BaHgAsF (P4/nmm)

BaHgAsF was modelled from BaCdAsF (P4/nmm) by replacing Cd by Hg.

Method
We optimised the atoms and lattice with plane-wave r2SCAN in VASP, keeping the symmetry. For comparison we relaxed it with PBEsol (GPAW), the machine-learned potential SevenNet-l3i5+D3(BJ) and LDA (Quantum ESPRESSO).

Computing times, on virtual CPUs of a shared Intel Xeon server
Method | k-points | One run
r2SCAN (VASP) | 6×6×3 | not given
r2SCAN (GPAW) | 6×6×3 | 2.7 min on 4 CPUs
PBEsol (GPAW) | 6×6×3 | 96 s on 2 CPUs
LDA (Quantum ESPRESSO) | 6×6×3 | not given
SCAN (GPAW) | 6×6×3 | 3.8 min on 2 CPUs
SevenNet-l3i5+D3(BJ) | n/a | under 1 s on 1 CPU
One run is the wall time to compute the 8-atom cell from scratch, at fixed geometry with those k-points, plus any analysis of its bands, orbitals and charges, which differs between methods.

Properties
Property | r2SCAN | PBEsol | SevenNet-l3i5+D3(BJ) | LDA
Formation energy (eV/atom) | −1.922 | −1.748 | −1.780 | n/a
Volume per atom (Å³) | 23.41 | 22.76 | 22.98 | 21.78
Bulk modulus (GPa) | n/a | 50 | 50 | n/a
Shear modulus (GPa) | n/a | 18 | 19 | n/a
Debye temperature from elasticity (K) | n/a | 179 | 184 | n/a
Highest TO phonon at Γ (cm⁻¹) | n/a | 238 | 235 | n/a

It has no band gap in r2SCAN.

Stability
At 0 K, PBEsol finds no imaginary vibration at the zone centre, though SevenNet-l3i5+D3(BJ) finds a vibration that is very soft or unstable.

Structure
The crystal is tetragonal (P4/nmm). Its primitive cell in POSCAR format:
BaHgAsF
1.0
0 4.4852 0
0 0 4.4852
9.3097 0 0
F As Hg Ba
2 2 2 2
Direct
0.5 0.5 0
0 0 0
0 0.5 0.3164
0.5 0 0.6836
0.5 0.5 0.5
0 0 0.5
0 0.5 0.8456
0.5 0 0.1544

Ba has 4 F at 2.66 Å.